Relaxed structures: Si7C

Films of Si7C with (100) faces were cut to different thicknesses. Each has the bulk's composition, and bare surfaces. The in-plane lattice was held at the bulk's, and all atoms relaxed.

Si7C (I-42m), relaxed in r2SCAN+rVV10:
{"group": "I-42m", "cell": {"a": 5.17, "c": 10.233}, "sites": [["C", "2b", 0, 0, 0.5], ["Si", "2a", 0, 0, 0], ["Si", "4d", 0, 0.5, 0.25], ["Si", "8i", 0.2133, 0.2133, 0.3866]]}

The (100) surface of Si7C (I-42m), 5.2 Å film, relaxed in r2SCAN:
16
Lattice="5.1769 0 0 0 10.2515 0 0 0 17.779" pbc="T T F"
Si 4.294 0.736 6.98
Si 0.883 9.515 6.98
Si 0.339 2.72 7.396
Si 4.837 7.531 7.396
C 2.588 0 7.494
Si 1.808 1.364 8.617
Si 2.588 5.126 8.615
Si 3.369 8.887 8.617
Si 0 0 9.164
Si 4.396 3.761 9.162
Si 0.781 6.49 9.162
C 0 5.126 10.285
Si 2.928 2.406 10.383
Si 2.249 7.846 10.383
Si 1.705 4.389 10.799
Si 3.471 5.862 10.799

The (100) surface of Si7C (I-42m), 5.2 Å film, relaxed in PBEsol:
16
Lattice="5.1668 0 0 0 10.2178 0 0 0 17.779" pbc="T T F"
Si 4.329 0.831 7.335
Si 0.838 9.387 7.335
Si 0.618 2.879 7.42
Si 4.549 7.339 7.42
C 2.583 0 7.643
Si 2.583 5.109 8.057
Si 1.754 1.313 8.771
Si 3.413 8.905 8.771
Si 4.338 3.796 9.008
Si 0.829 6.422 9.008
Si 0 0 9.722
C 0 5.109 10.136
Si 3.201 2.23 10.359
Si 1.746 4.278 10.444
Si 3.421 5.94 10.444
Si 1.966 7.988 10.359

The (100) surface of Si7C (I-42m), 5.2 Å film, relaxed in r2SCAN+rVV10:
16
Lattice="5.1678 0 0 0 10.2291 0 0 0 17.779" pbc="T T F"
Si 4.288 0.739 6.988
Si 0.88 9.49 6.988
Si 0.347 2.726 7.391
Si 4.82 7.503 7.391
C 2.584 0 7.496
Si 1.804 1.364 8.618
Si 2.584 5.115 8.597
Si 3.364 8.866 8.618
Si 0 0 9.182
Si 4.387 3.751 9.16
Si 0.78 6.478 9.16
C 0 5.115 10.283
Si 2.931 2.388 10.388
Si 2.237 7.841 10.388
Si 1.704 4.376 10.791
Si 3.464 5.854 10.791

The (100) surface of Si7C (I-42m), 7.8 Å film, relaxed in r2SCAN:
24
Lattice="5.1769 0 0 0 10.2515 0 0 0 20.3625" pbc="T T F"
Si 4.288 0.843 7.174
Si 0.889 9.409 7.174
Si 0.269 2.861 7.427
Si 2.588 5.126 7.441
Si 4.908 7.39 7.427
C 2.588 0 7.739
Si 1.453 1.26 8.747
Si 3.724 8.991 8.747
Si 4.088 4.065 8.978
Si 1.089 6.187 8.978
Si 0 0 10.181
Si 2.588 2.71 10.181
C 0 5.126 10.181
Si 2.588 7.542 10.181
Si 1.089 4.065 11.385
Si 4.088 6.187 11.385
Si 3.724 1.26 11.616
Si 1.453 8.991 11.616
C 2.588 0 12.623
Si 4.908 2.861 12.936
Si 2.588 5.126 12.922
Si 0.269 7.39 12.936
Si 0.889 0.843 13.189
Si 4.288 9.409 13.189

The (100) surface of Si7C (I-42m), 7.8 Å film, relaxed in PBEsol:
24
Lattice="5.1668 0 0 0 10.2178 0 0 0 20.3625" pbc="T T F"
Si 4.291 0.863 7.233
Si 0.876 9.355 7.233
Si 0.317 2.896 7.42
Si 2.583 5.109 7.444
Si 4.85 7.322 7.42
C 2.583 0 7.761
Si 1.457 1.265 8.753
Si 3.709 8.953 8.753
Si 4.093 4.058 8.976
Si 1.074 6.16 8.976
Si 0 0 10.181
Si 2.583 2.717 10.181
C 0 5.109 10.181
Si 2.583 7.5 10.181
Si 1.074 4.058 11.387
Si 4.093 6.16 11.387
Si 3.709 1.265 11.61
Si 1.457 8.953 11.61
C 2.583 0 12.602
Si 4.85 2.896 12.943
Si 2.583 5.109 12.919
Si 0.317 7.322 12.943
Si 0.876 0.863 13.13
Si 4.291 9.355 13.13

The (100) surface of Si7C (I-42m), 7.8 Å film, relaxed in r2SCAN+rVV10:
24
Lattice="5.1678 0 0 0 10.2291 0 0 0 20.3625" pbc="T T F"
Si 4.283 0.847 7.179
Si 0.885 9.382 7.179
Si 0.279 2.865 7.423
Si 2.584 5.115 7.443
Si 4.889 7.364 7.423
C 2.584 0 7.742
Si 1.451 1.259 8.748
Si 3.717 8.97 8.748
Si 4.083 4.056 8.977
Si 1.084 6.173 8.977
Si 0 0 10.181
Si 2.584 2.705 10.181
C 0 5.115 10.181
Si 2.584 7.524 10.181
Si 1.084 4.056 11.386
Si 4.083 6.173 11.386
Si 3.717 1.259 11.615
Si 1.451 8.97 11.615
C 2.584 0 12.62
Si 4.889 2.865 12.94
Si 2.584 5.115 12.919
Si 0.279 7.364 12.94
Si 0.885 0.847 13.183
Si 4.283 9.382 13.183

The (100) surface of Si7C (I-42m), 10.3 Å film, relaxed in r2SCAN:
32
Lattice="5.1769 0 0 0 10.2515 0 0 0 22.946" pbc="T T F"
Si 4.28 0.846 7.129
Si 0.897 9.405 7.129
Si 0.276 2.842 7.445
Si 2.588 5.126 7.409
Si 4.901 7.41 7.445
C 2.588 0 7.716
Si 1.444 1.233 8.757
Si 3.733 9.018 8.757
Si 4.077 4.044 8.972
Si 1.1 6.207 8.972
Si 0 0 10.233
Si 2.642 2.62 10.182
C 0 5.126 10.176
Si 2.535 7.631 10.182
Si 1.1 3.972 11.264
Si 4.077 6.28 11.264
Si 3.689 1.154 11.682
Si 1.488 9.097 11.682
Si 2.588 5.126 12.713
C 2.588 0 12.77
Si 0.053 2.505 12.764
Si 5.124 7.746 12.764
Si 1.489 1.082 13.974
Si 3.688 9.17 13.974
Si 4.032 3.892 14.189
Si 1.144 6.359 14.189
C 0 5.126 15.23
Si 0 0 15.537
Si 2.864 2.284 15.501
Si 2.313 7.968 15.501
Si 1.691 4.28 15.817
Si 3.486 5.972 15.817

The (100) surface of Si7C (I-42m), 10.3 Å film, relaxed in PBEsol:
32
Lattice="5.1668 0 0 0 10.2178 0 0 0 22.946" pbc="T T F"
Si 4.291 0.885 7.237
Si 0.876 9.332 7.237
Si 0.372 2.916 7.429
Si 4.795 7.302 7.429
Si 2.583 5.109 7.493
C 2.583 0 7.741
Si 1.458 1.247 8.753
Si 3.709 8.97 8.753
Si 4.115 4.034 8.985
Si 1.051 6.184 8.985
Si 0 0 10.196
Si 2.654 2.628 10.184
C 0 5.109 10.213
Si 2.513 7.59 10.184
Si 1.106 3.966 11.278
Si 4.061 6.252 11.278
Si 3.689 1.143 11.668
Si 1.478 9.075 11.668
C 2.583 0 12.733
Si 2.583 5.109 12.75
Si 0.071 2.481 12.762
Si 5.096 7.737 12.762
Si 1.532 1.075 13.961
Si 3.635 9.143 13.961
Si 4.041 3.861 14.193
Si 1.125 6.356 14.193
C 0 5.109 15.205
Si 0 0 15.453
Si 2.955 2.193 15.517
Si 2.211 8.024 15.517
Si 1.708 4.223 15.709
Si 3.459 5.994 15.709

The (100) surface of Si7C (I-42m), 10.3 Å film, relaxed in r2SCAN+rVV10:
32
Lattice="5.1678 0 0 0 10.2291 0 0 0 22.946" pbc="T T F"
Si 4.274 0.85 7.132
Si 0.894 9.379 7.132
Si 0.286 2.846 7.444
Si 2.584 5.115 7.405
Si 4.881 7.383 7.444
C 2.584 0 7.719
Si 1.442 1.233 8.759
Si 3.725 8.996 8.759
Si 4.072 4.035 8.971
Si 1.096 6.194 8.971
Si 0 0 10.232
Si 2.64 2.615 10.183
C 0 5.115 10.176
Si 2.528 7.614 10.183
Si 1.098 3.964 11.263
Si 4.069 6.265 11.263
Si 3.682 1.151 11.683
Si 1.485 9.078 11.683
Si 2.584 5.115 12.714
C 2.584 0 12.77
Si 0.056 2.499 12.763
Si 5.112 7.73 12.763
Si 1.488 1.08 13.975
Si 3.68 9.15 13.975
Si 4.026 3.882 14.187
Si 1.142 6.347 14.187
C 0 5.115 15.227
Si 0 0 15.541
Si 2.87 2.269 15.502
Si 2.297 7.961 15.502
Si 1.69 4.265 15.814
Si 3.478 5.964 15.814

The (100) surface of Si7C (I-42m), 12.9 Å film, relaxed in r2SCAN:
40
Lattice="5.1769 0 0 0 10.2515 0 0 0 25.5296" pbc="T T F"
Si 4.277 0.844 7.126
Si 0.9 9.407 7.126
Si 0.274 2.838 7.437
Si 2.588 5.126 7.41
Si 4.903 7.413 7.437
C 2.588 0 7.722
Si 1.438 1.235 8.757
Si 3.738 9.017 8.757
Si 4.083 4.043 8.969
Si 1.094 6.209 8.969
Si 0 0 10.242
Si 2.629 2.633 10.172
C 0 5.126 10.173
Si 2.548 7.619 10.172
Si 1.11 3.989 11.272
Si 4.067 6.262 11.272
Si 3.685 1.178 11.672
Si 1.492 9.073 11.672
C 2.588 0 12.765
Si 0 2.588 12.765
Si 2.588 5.126 12.765
Si 0 7.663 12.765
Si 1.492 1.178 13.857
Si 3.685 9.073 13.857
Si 4.067 3.989 14.258
Si 1.11 6.262 14.258
Si 0 0 15.287
Si 2.548 2.633 15.357
C 0 5.126 15.356
Si 2.629 7.619 15.357
Si 1.094 4.043 16.561
Si 4.083 6.209 16.561
Si 3.738 1.235 16.772
Si 1.438 9.017 16.772
C 2.588 0 17.808
Si 4.903 2.838 18.093
Si 2.588 5.126 18.12
Si 0.274 7.413 18.093
Si 0.9 0.844 18.404
Si 4.277 9.407 18.404

The (100) surface of Si7C (I-42m), 12.9 Å film, relaxed in PBEsol:
40
Lattice="5.1668 0 0 0 10.2178 0 0 0 25.5296" pbc="T T F"
Si 4.282 0.873 7.202
Si 0.885 9.345 7.202
Si 0.338 2.889 7.434
Si 4.828 7.329 7.434
Si 2.583 5.109 7.451
C 2.583 0 7.745
Si 1.439 1.237 8.761
Si 3.728 8.98 8.761
Si 4.098 4.034 8.981
Si 1.069 6.183 8.981
Si 0 0 10.235
Si 2.63 2.63 10.177
C 0 5.109 10.194
Si 2.536 7.588 10.177
Si 1.107 3.979 11.276
Si 4.06 6.239 11.276
Si 3.672 1.169 11.675
Si 1.495 9.049 11.675
C 2.583 0 12.765
Si 0 2.572 12.765
Si 2.583 5.109 12.765
Si 0 7.646 12.765
Si 1.495 1.169 13.855
Si 3.672 9.049 13.855
Si 4.06 3.979 14.254
Si 1.107 6.239 14.254
Si 0 0 15.295
C 0 5.109 15.336
Si 2.536 2.63 15.353
Si 2.63 7.588 15.353
Si 1.069 4.034 16.549
Si 4.098 6.183 16.549
Si 3.728 1.237 16.768
Si 1.439 8.98 16.768
C 2.583 0 17.785
Si 4.828 2.889 18.095
Si 2.583 5.109 18.078
Si 0.338 7.329 18.095
Si 0.885 0.873 18.327
Si 4.282 9.345 18.327

The (100) surface of Si7C (I-42m), 12.9 Å film, relaxed in r2SCAN+rVV10:
40
Lattice="5.1678 0 0 0 10.2291 0 0 0 25.5296" pbc="T T F"
Si 4.271 0.848 7.129
Si 0.897 9.381 7.129
Si 0.283 2.841 7.437
Si 2.584 5.115 7.409
Si 4.885 7.388 7.437
C 2.584 0 7.725
Si 1.436 1.233 8.76
Si 3.732 8.996 8.76
Si 4.077 4.034 8.97
Si 1.091 6.195 8.97
Si 0 0 10.244
Si 2.626 2.627 10.174
C 0 5.115 10.175
Si 2.542 7.602 10.174
Si 1.107 3.981 11.272
Si 4.061 6.248 11.272
Si 3.678 1.175 11.674
Si 1.49 9.054 11.674
C 2.584 0 12.765
Si 0 2.583 12.765
Si 2.584 5.115 12.765
Si 0 7.646 12.765
Si 1.49 1.175 13.856
Si 3.678 9.054 13.856
Si 4.061 3.981 14.257
Si 1.107 6.248 14.257
Si 0 0 15.286
Si 2.542 2.627 15.355
C 0 5.115 15.355
Si 2.626 7.602 15.355
Si 1.091 4.034 16.559
Si 4.077 6.195 16.559
Si 3.732 1.233 16.77
Si 1.436 8.996 16.77
C 2.584 0 17.804
Si 4.885 2.841 18.093
Si 2.584 5.115 18.121
Si 0.283 7.388 18.093
Si 0.897 0.848 18.401
Si 4.271 9.381 18.401
